Crystal record: In5Sb3As2 (C2)

In5Sb3As2 was derived from Ga5P3As2 (C2; itself made from GaP by substitution) by replacing Ga by In, then replacing P by Sb.

Method
r2SCAN: meta-GGA DFT (our DFT code), gave the structure
HSE06: hybrid DFT (our DFT code), relaxed for itself
PBEsol: plane-wave DFT (our DFT code), relaxed for itself

Computing times, on virtual CPUs of a shared AMD EPYC server
Method | k-points | One run
r2SCAN (our DFT code) | 5×5×4 | 2.5 min on 1 CPU
PBEsol (our DFT code) | 5×5×4 | 88 s on 1 CPU
r2SCAN+SOC (our DFT code) | 5×5×4 | 82 s on 4 CPUs
SCAN+rVV10 (VASP) | 5×5×4 | not given
HISS (our DFT code) | 3×3×2 | 64 s on 2 CPUs
HSE06 (our DFT code) | 3×3×2 | 64 s on 2 CPUs
One run is the wall time to compute the 10-atom cell from scratch, at fixed geometry with those k-points, plus any analysis of its bands, orbitals and charges, which differs between methods. Semilocal runs correct the energies, forces and stresses of HISS (our DFT code) and HSE06 (our DFT code) for a coarse k-mesh, and a single run's time leaves them out.

Spin-orbit coupling is left out of the properties listed below, though the crystal holds Sb. The HSE06 k-mesh is coarse, which can put its gap about 0.1 eV off.

Structure
The crystal is monoclinic (C2). Its primitive cell in POSCAR format:
In5Sb3As2
1.0
7.1142 -3.1908 -0.0071
7.1142 3.1908 -0.0071
-7.1212 0 7.1424
Sb In As
3 5 2
Direct
0.646 0.7471 0.2932
0.4504 0.5496 0.5
0.2529 0.354 0.7068
0.4027 0.0039 0.8155
0.1712 0.8288 0
0.9961 0.5973 0.1845
0.8072 0.376 0.387
0.624 0.1928 0.613
0.8459 0.9463 0.0953
0.0537 0.1541 0.9047

Properties
Property | r2SCAN | HSE06 | PBEsol
Band gap (eV) | 0.00 | 0.27 | 0.00
Formation energy (eV/atom) | −0.292 | −0.270 | −0.114
Volume per atom (Å³) | 32.39 | 32.23 | 31.91
Bulk modulus (GPa) | n/a | n/a | 47

It has no band gap in r2SCAN. The hybrid HISS in our DFT code disagrees on the band gap, giving 0.66 eV.

Experiment
The measured band gap is 0.09 eV at 77 K (Lin et al., 2015; on samples of about this composition whose sites are disordered), while HSE06 gives 0.27 eV.

Stability
At 0 K, r2SCAN finds no imaginary vibration at the zone centre.